Relaxed structures: Ga2PSb

Films of Ga2PSb with (11-20) faces were cut to different thicknesses. Each has the bulk's composition, and bare surfaces. Indices refer to the conventional cell of the ordered crystal (R3m). On the cubic axes of the simpler crystal in which P and Sb aren't told apart, (11-20) is of the type {110}. The in-plane lattice was held at the bulk's, and all atoms relaxed.

Ga2PSb (R3m), relaxed in LDA (VASP):
{"group": "R3m", "cell": {"a": 4.05, "c": 19.934}, "sites": [["Ga", "3a", 0, 0, 0.508], ["Ga", "3a", 0, 0, 0.9928], ["P", "3a", 0, 0, 0.6249], ["Sb", "3a", 0, 0, 0.1243]]}

The (11-20) surface of Ga2PSb (R3m), 4.0 Å film, relaxed in LDA (VASP):
8
Lattice="7.0442 0 0 -2.3282 6.6166 0 0 0 15.0249" pbc="T T F"
Sb 1.005 4.262 6.044
P 5.678 0.963 6.502
Ga -1.04 3.139 7.233
Ga 1.447 6.524 7.27
Ga 2.611 3.215 7.755
Ga -2.204 6.447 7.792
P 4.513 4.271 8.523
Sb 2.169 0.954 8.981

The (11-20) surface of Ga2PSb (R3m), 6.1 Å film, relaxed in LDA (VASP):
12
Lattice="7.0442 0 0 -2.3282 6.6166 0 0 0 17.0497" pbc="T T F"
Sb 1.22 4.052 6.104
P 5.875 0.865 6.441
Ga 1.479 6.534 6.813
Ga -1.087 3.137 6.981
Ga 6.716 0.083 8.525
Sb 2.167 0.948 8.525
Ga 2.248 3.572 8.525
P 4.534 4.268 8.525
Ga -1.087 3.137 10.069
Ga 1.479 6.534 10.237
P 5.875 0.865 10.609
Sb 1.22 4.052 10.946

The (11-20) surface of Ga2PSb (R3m), 8.1 Å film, relaxed in LDA (VASP):
16
Lattice="7.0442 0 0 -2.3282 6.6166 0 0 0 19.0746" pbc="T T F"
Sb 1.19 4.076 5.962
P 5.887 0.852 6.55
Ga 1.507 6.465 6.925
Ga -1.003 3.13 7.083
Ga 2.356 3.486 8.26
Ga 6.801 0.013 8.547
P 4.578 4.221 8.547
Sb 2.235 0.914 8.633
Sb 1.07 4.223 10.442
P 5.742 0.913 10.528
Ga 5.637 3.322 10.528
Ga 3.52 0.178 10.815
Ga -2.167 6.439 11.992
Ga 2.671 3.156 12.15
P 4.723 4.16 12.524
Sb 2.354 0.768 13.112
